Rb4MnNi3F12 (R-3m)

The starting structure is that of Cs4CdNi3F12 (R-3m), with Cd replaced by Mn, and Cs replaced by Rb.

VASP relaxed the atoms and the lattice in PBE+U, with PBE PAW potentials (F, Mn_pv, Ni_pv, Rb_sv), a 520 eV cutoff, Gaussian smearing of 0.05 eV, U = 3.9 eV on Mn d, U = 6.2 eV on Ni d and 5×5×5 k-points along the computed cell's own vectors. r2SCAN was run once at that geometry, with no U, from the same starting spins. The spins are collinear and spin–orbit coupling is left out, so no moment has an orbital part. An atom's moment is the part within a sphere round it, so the atoms' moments needn't add up to the cell's. In a test, such moments on V to Ni lay typically 0.2 to 0.4 μB from measured ordered moments. In a test, a search of spin orders like the one below ended with antiparallel spins for three in four known antiferromagnets, and with parallel ones for seven in eight ferromagnets.

Computing times, on virtual CPUs of a shared Intel Xeon server
Method | k-points | Work | Runs | Total CPU time
PBE+U (VASP) | 5×5×5 | 1 cell of 20 atoms, relaxed | 6 | 4 h
r2SCAN (VASP) | 5×5×5 | 1 cell of 20 atoms, fixed geometry | 1 | 2.9 h
A total includes any relaxation, mostly from another method's geometry, and further runs for band edges, spin states, other properties or references, whose cells and meshes can differ.

The PBE+U formation energy is against the pure elements, each relaxed by the same method but with no U on Mn or Ni. It includes the fitted corrections of Wang et al. (2021) that the Materials Project uses: −0.462 eV for each F, −1.668 eV for each Mn and −2.541 eV for each Ni. In a test on known compounds, such values lay typically 0.05 eV per atom from measured enthalpies, and over 0.18 in one case of ten. It doesn't show whether the crystal is stable against other compounds.

Net spin moment of the 20-atom cell: PBE+U gives 1.00 μB, r2SCAN gives 1.00 μB
Formation energy: PBE+U gives −2.743 eV/atom
Volume: PBE+U gives 15.63 Å³ per atom

In PBE+U the state given has antiparallel spins that don't cancel, and a gap at the computed k-points. Its spins started with sizes of 5 μB on Mn and 3 μB on Ni. The crystal was first relaxed from a start with parallel spins, and two other patterns of signs were then tried at that geometry. The lower lay 17 meV per atom of Mn or Ni below the first state, so it was relaxed in its turn and is the one given. The first had parallel spins, with a net moment of 11.00 μB for this cell. An order that wasn't tried may lie lower. The relaxation kept the symmetry of the atoms and their starting spins. Any distortions of under 0.02 Å were then averaged out.

The crystal is trigonal, R-3m (No. 166, hexagonal axes), with a = 6.030 Å, c = 29.775 Å. These and the sites are of the conventional cell, and the computed one has 20 atoms.

Element | Site | Position | Spin moment in PBE+U (μB) | Spin moment in r2SCAN (μB)
F | 18h | 0.0368, 0.5184, 0.1228 | 0.05 | 0.08
F | 18h | 0.1696, 0.3393, 0.0405 | 0.00 | 0.01
Mn | 3a | 0, 0, 0 | −4.66 | −4.57
Ni | 6c | 0, 0, 0.4095 | 1.82 | 1.73
Ni | 3b | 0, 0, 1/2 | 1.82 | 1.74
Rb | 6c | 0, 0, 0.2855 | 0.00 | 0.00
Rb | 6c | 0, 0, 0.1294 | 0.00 | 0.00